Relaxed structures: CoCl2

In a sheet of CoCl2, a fraction x of the Cl atoms was replaced by I. Every composition used one cell of 6 atoms with 4 of these sites, and the atoms and the in-plane lattice relaxed.

A sheet of Co2ICl3, spin-polarized, relaxed in PBE (GPAW):
6
Lattice="-5.4814 3.1647 0 -1.8384 -3.1842 0 0 0 15.8005" pbc="T T F"
I -5.494 1.049 6.227
Cl -1.826 1.054 6.726
Co -3.645 -0.018 7.986
Co -0.015 0.009 7.989
Cl -3.67 2.119 9.216
Cl -1.811 -1.077 9.258

A sheet of CoICl, spin-polarized, relaxed in PBE (GPAW):
6
Lattice="-5.5396 3.1983 0 -1.8699 -3.2387 0 0 0 15.9092" pbc="T T F"
I -5.629 1.091 6.337
Cl -1.745 1.007 6.824
Co -3.705 -0.02 7.955
Co 0 0 7.955
Cl -3.795 2.191 9.085
I -1.781 -1.131 9.572

A sheet of Co2I3Cl, spin-polarized, relaxed in PBE (GPAW):
6
Lattice="-5.8706 3.3894 0 -1.9603 -3.3953 0 0 0 16.0178" pbc="T T F"
I -5.88 1.131 6.449
I -1.947 1.124 6.52
Co -3.956 0.02 8.093
Co -5.828 3.365 8.089
Cl -3.928 2.268 9.245
I -1.949 -1.138 9.657

A sheet of CoI2, spin-polarized, relaxed in PBE (GPAW) (doubtful):
6
Lattice="-6.0543 3.4955 0 -2.0152 -3.4905 0 0 0 16.1265" pbc="T T F"
I -6.052 1.167 6.524
I -2.018 1.165 6.524
Co -4.035 0.002 8.063
Co 0 0 8.063
I -2.017 -1.162 9.603
I -4.037 2.331 9.603
